Relaxed structures: ScPbIO6

Films of ScPbIO6 with (11-20) faces were cut to different thicknesses. Each has the bulk's composition, and bare surfaces. Indices refer to the conventional cell of the ordered crystal (P312). The in-plane lattice was held at the bulk's, and all atoms relaxed.

The (11-20) surface of ScPbIO6 (P312), 5.4 Å film, relaxed in r2SCAN (VASP):
18
Lattice="5.2664 0 0 0 9.3169 0 0 0 17.9435" pbc="T T F"
O 3.731 6.815 6.393
O 3.882 3.01 6.872
O 4.18 9.259 7.434
Sc 2.928 1.595 7.611
I 3.116 7.772 7.753
O 1.712 8.981 7.84
Pb 4.904 4.586 7.876
O 1.953 6.413 8.317
O 1.292 2.812 8.564
O 3.975 7.47 9.379
O 3.314 1.755 9.626
O 3.554 4.323 10.103
Pb 0.362 9.245 10.067
I 2.151 3.113 10.19
Sc 2.339 6.253 10.333
O 1.087 4.601 10.509
O 1.384 7.668 11.072
O 1.535 2.157 11.551

The (11-20) surface of ScPbIO6 (P312), 5.4 Å film, relaxed in PBEsol (VASP):
18
Lattice="5.2347 0 0 0 9.3081 0 0 0 17.9435" pbc="T T F"
O 3.74 6.789 6.395
O 3.878 3.005 6.887
O 4.174 9.262 7.434
Sc 2.926 1.599 7.627
I 3.097 7.762 7.746
O 1.686 8.989 7.826
Pb 4.871 4.586 7.923
O 1.915 6.396 8.309
O 1.286 2.805 8.55
O 3.949 7.459 9.393
O 3.32 1.742 9.634
Pb 0.363 9.24 10.02
O 3.549 4.335 10.118
I 2.138 3.108 10.198
Sc 2.309 6.254 10.316
O 1.061 4.608 10.51
O 1.357 7.659 11.056
O 1.494 2.135 11.548

The (11-20) surface of ScPbIO6 (P312), 8.1 Å film, relaxed in r2SCAN (VASP):
27
Lattice="5.2664 0 0 0 9.3169 0 0 0 20.6305" pbc="T T F"
O 2.029 6.764 6.402
O 4.142 2.889 6.777
O 3.509 9.057 6.888
Sc 2.988 1.642 7.542
Pb 5.21 4.462 7.741
I 2.342 7.892 7.722
O 1.346 0.074 8.125
O 1.658 2.934 8.7
O 3.698 7.386 8.888
O 1.264 6.945 8.981
O 3.728 1.687 9.51
O 3.709 4.42 9.671
I 2.633 2.981 10.315
Sc 2.633 6.158 10.315
Pb 0 8.997 10.315
O 1.557 4.42 10.959
O 1.538 1.687 11.121
O 4.002 6.945 11.649
O 1.568 7.386 11.742
O 3.609 2.934 11.931
O 3.921 0.074 12.506
Pb 0.056 4.462 12.89
I 2.924 7.892 12.908
Sc 2.278 1.642 13.088
O 1.757 9.057 13.743
O 1.125 2.889 13.854
O 3.237 6.764 14.229

The (11-20) surface of ScPbIO6 (P312), 8.1 Å film, relaxed in PBEsol (VASP):
27
Lattice="5.2347 0 0 0 9.3081 0 0 0 20.6305" pbc="T T F"
O 1.967 6.744 6.403
O 4.117 2.889 6.779
O 3.477 9.054 6.865
Sc 2.984 1.637 7.552
I 2.305 7.888 7.72
Pb 5.187 4.453 7.759
O 1.313 0.096 8.133
O 1.642 2.924 8.682
O 3.679 7.375 8.888
O 1.23 6.938 9.006
O 3.723 1.674 9.505
O 3.699 4.433 9.675
I 2.617 2.976 10.315
Sc 2.617 6.162 10.315
Pb 0 8.962 10.315
O 1.536 4.433 10.956
O 1.512 1.674 11.126
O 4.005 6.938 11.625
O 1.556 7.375 11.742
O 3.593 2.924 11.948
O 3.922 0.096 12.498
Pb 0.048 4.453 12.871
I 2.93 7.888 12.911
Sc 2.25 1.637 13.078
O 1.757 9.054 13.765
O 1.118 2.889 13.852
O 3.268 6.744 14.228

The (11-20) surface of ScPbIO6 (P312), 10.7 Å film, relaxed in r2SCAN (VASP):
36
Lattice="5.2664 0 0 0 9.3169 0 0 0 23.3176" pbc="T T F"
O 2.487 6.692 6.475
O 4.061 2.907 6.709
O 3.705 9.08 7.069
Sc 2.936 1.649 7.502
Pb 5.107 4.503 7.652
I 2.518 7.863 7.798
O 1.406 0.01 8.04
O 1.533 2.909 8.651
O 1.329 6.892 8.894
O 3.749 7.455 9.134
O 3.646 1.745 9.455
O 3.592 4.483 9.536
I 2.543 3.058 10.234
Pb 0.078 9.189 10.219
Sc 2.569 6.168 10.392
O 1.468 4.455 10.899
O 1.526 1.764 11.159
O 1.659 7.688 11.533
O 3.608 3.03 11.784
O 3.741 6.423 12.158
O 3.798 9.114 12.418
Sc 2.697 1.51 12.926
Pb 5.189 4.531 13.098
I 2.723 7.716 13.084
O 1.674 9.141 13.782
O 1.62 6.403 13.862
O 1.517 2.796 14.184
O 3.937 2.233 14.423
O 3.733 7.567 14.666
O 3.861 4.669 15.277
I 2.748 3.205 15.52
Pb 0.159 9.162 15.665
Sc 2.331 6.307 15.815
O 1.561 4.422 16.248
O 1.206 7.565 16.609
O 2.779 2.033 16.843

The (11-20) surface of ScPbIO6 (P312), 10.7 Å film, relaxed in PBEsol (VASP):
36
Lattice="5.2347 0 0 0 9.3081 0 0 0 23.3176" pbc="T T F"
O 2.394 6.693 6.456
O 4.044 2.903 6.712
O 3.665 9.079 7.042
Sc 2.931 1.648 7.51
Pb 5.099 4.487 7.676
I 2.473 7.862 7.794
O 1.37 0.038 8.064
O 1.523 2.899 8.637
O 1.289 6.885 8.92
O 3.732 7.439 9.123
O 3.647 1.73 9.449
O 3.592 4.493 9.54
I 2.535 3.052 10.237
Pb 0.072 9.168 10.227
Sc 2.558 6.164 10.386
O 1.451 4.464 10.897
O 1.509 1.751 11.172
O 1.633 7.673 11.515
O 3.602 3.019 11.802
O 3.726 6.405 12.146
O 3.783 9.118 12.42
Sc 2.677 1.51 12.932
Pb 5.162 4.514 13.091
I 2.7 7.706 13.081
O 1.643 9.147 13.777
O 1.587 6.384 13.869
O 1.503 2.785 14.194
O 3.946 2.23 14.398
O 3.712 7.553 14.681
O 3.865 4.692 15.254
I 2.762 3.208 15.524
Pb 0.135 9.141 15.641
Sc 2.304 6.302 15.808
O 1.569 4.425 16.276
O 1.19 7.558 16.606
O 2.84 2.039 16.861
